Tetragonal YFe8CoGe2 from first principles

The starting structure is that of YCo9Si2 (I41/amd), with the Co on one of its sites replaced by Fe, and Si replaced by Ge.

Method
VASP relaxed the atoms and the lattice in PBE, with PBE PAW potentials (Fe_pv, Co, Ge_d, Y_sv), a 520 eV cutoff, Gaussian smearing of 0.1 eV and 5×5×5 k-points along the computed cell's own vectors. The spins are collinear and spin–orbit coupling is left out, so no moment has an orbital part. An atom's moment is the part within a sphere round it, so the atoms' moments needn't add up to the cell's. In a test, such moments on V to Ni lay typically 0.2 to 0.4 μB from measured ordered moments.

Computing times, on virtual CPUs of a shared server
Method | k-points | Work | Runs | Total CPU time
PBE (VASP) | 5×5×5 | 1 cell of 24 atoms, relaxed | 2 | 3.5 h
A total includes any relaxation, mostly from another method's geometry, and further runs for band edges, spin states, other properties or references, whose cells and meshes can differ.

The PBE formation energy is against the pure elements, each relaxed by the same method, and has no fitted corrections. In a test on known compounds, such values lay typically 0.05 eV per atom from measured enthalpies, and over 0.18 in one case of ten. It doesn't show whether the crystal is stable against other compounds.

Results
Net spin moment of the 24-atom cell: PBE gives 35.91 μB
Formation energy: PBE gives −0.116 eV/atom
Volume: PBE gives 13.39 Å³ per atom

In PBE the state given has parallel spins, and no gap or one of under 0.1 eV. Its spins started with sizes of 3 μB on Fe and 2.5 μB on Co. The crystal was relaxed from a start with parallel spins. No other order was tried, so the true one is left open. The relaxation kept the symmetry of the atoms and their starting spins. Any distortions of under 0.02 Å were then averaged out.

Structure
The crystal is tetragonal, I41/amd (No. 141, origin choice 1), with a = 10.101 Å, c = 6.297 Å. These and the sites are of the conventional cell, and the computed one has 24 atoms.

Element | Site | Position | Spin moment in PBE (μB)
Fe | 32i | 0.2058, 0.1239, 0.1985 | 2.19
Co | 4a | 0, 0, 0 | 1.29
Ge | 8c | 0, 1/4, 0.1250 | −0.13
Y | 4b | 0, 0, 1/2 | −0.27